Crystal record: Zr2NiPb (P21/m)

This crystal was modelled from Zr2CoGe (P21/m) by replacing Co by Ni, then replacing Ge by Pb.

How was it computed?
r2SCAN: meta-GGA DFT, gave the structure
HSE06: hybrid DFT, relaxed for itself
PBEsol: plane-wave DFT, relaxed for itself
MACE-MPA-0: machine-learned potential, relaxed for itself

Computing times, on virtual CPUs of a shared AMD EPYC server
Method | k-points | One run
r2SCAN | 7×9×5 | 96 s on 1 CPU
PBEsol | 7×9×5 | 54 s on 1 CPU
r2SCAN+rVV10 | 7×9×5 | 58 s on 1 CPU
HSE06 | 6×7×4 | 61 s on 4 CPUs
MACE-MPA-0 | n/a | under 1 s on 1 CPU
One run is the wall time to compute the 8-atom cell from scratch, at fixed geometry with those k-points, plus any analysis of its bands, orbitals and charges, which differs between methods.

The properties listed below are for a state with no moment on Ni. HSE06 tends to make a metal's bands too wide and its moments too large, so a GGA is often nearer to measurement. The density of states is a broadened average over interpolated bands, and can be 20% or more from the value at the Fermi level itself.

Where are the atoms?
The crystal is monoclinic (P21/m). Its primitive cell in POSCAR format:
Zr2NiPb
1.0
5.7805 0 -0.201
0 3.7887 0
-3.0886 0 7.666
Ni Pb Zr
2 2 4
Direct
0.6871 0.75 0.3007
0.3129 0.25 0.6993
0.6797 0.75 0.7931
0.3203 0.25 0.2069
0.1931 0.75 0.4502
0.8069 0.25 0.5498
0.2374 0.75 0.8998
0.7626 0.25 0.1002

What is known of its stability?
At 0 K, r2SCAN finds no imaginary vibration at the zone centre.

What does the calculation predict?
Property | r2SCAN | HSE06 | PBEsol | MACE-MPA-0
Formation energy (eV/atom) | −0.321 | −0.304 | −0.286 | −0.245
Volume per atom (Å³) | 20.69 | 20.52 | 20.14 | 20.66
Bulk modulus (GPa) | n/a | n/a | 116 | 102
Density of states at E_F (states/eV per atom) | 0.89 | 0.65 | 1.06 | n/a
Shear modulus (GPa) | n/a | n/a | 38 | 30
Debye temperature from elasticity (K) | n/a | n/a | 251 | 223
Highest phonon at Γ (cm⁻¹) | 198 | 198 | 200 | 155

It has no band gap in r2SCAN. It has none in HSE06 either.